Relaxed structures: Co10B4CTe

Biaxial strain was applied to Co10B4CTe in the (001) plane. Positive strain is tensile. Indices refer to the conventional cell of the ordered crystal (I422). The atoms and the rest of the lattice relaxed, so that the only stress is the imposed one.

Co10B4CTe (I422), -1% biaxial strain in the (001) plane, spin-polarized, relaxed in PBE (VASP):
{"group": "I422", "cell": {"a": 5.31, "c": 10.544}, "sites": [["B", "8j", 0.1242, 0.3758, 0.75], ["C", "2b", 0, 0, 0.5], ["Co", "4e", 0, 0, 0.2294], ["Co", "16k", 0.1313, 0.2985, 0.3899], ["Te", "2a", 0, 0, 0]]}

Co10B4CTe (I422), -2% biaxial strain in the (001) plane, spin-polarized, relaxed in PBE (VASP):
{"group": "I422", "cell": {"a": 5.256, "c": 10.648}, "sites": [["B", "8j", 0.1245, 0.3755, 0.75], ["C", "2b", 0, 0, 0.5], ["Co", "4e", 0, 0, 0.2295], ["Co", "16k", 0.132, 0.2991, 0.3902], ["Te", "2a", 0, 0, 0]]}

Co10B4CTe (I422), -3% biaxial strain in the (001) plane, spin-polarized, relaxed in PBE (VASP):
{"group": "I422", "cell": {"a": 5.202, "c": 10.759}, "sites": [["B", "8j", 0.1247, 0.3753, 0.75], ["C", "2b", 0, 0, 0.5], ["Co", "4e", 0, 0, 0.2296], ["Co", "16k", 0.1329, 0.2995, 0.3902], ["Te", "2a", 0, 0, 0]]}

Co10B4CTe (I422), -3% biaxial strain in the (001) plane, other dimensions held, spin-polarized, relaxed in PBE (VASP):
{"group": "I422", "cell": {"a": 5.202, "c": 10.443}, "sites": [["B", "8j", 0.125, 0.375, 0.75], ["C", "2b", 0, 0, 0.5], ["Co", "4e", 0, 0, 0.2299], ["Co", "16k", 0.131, 0.301, 0.3913], ["Te", "2a", 0, 0, 0]]}
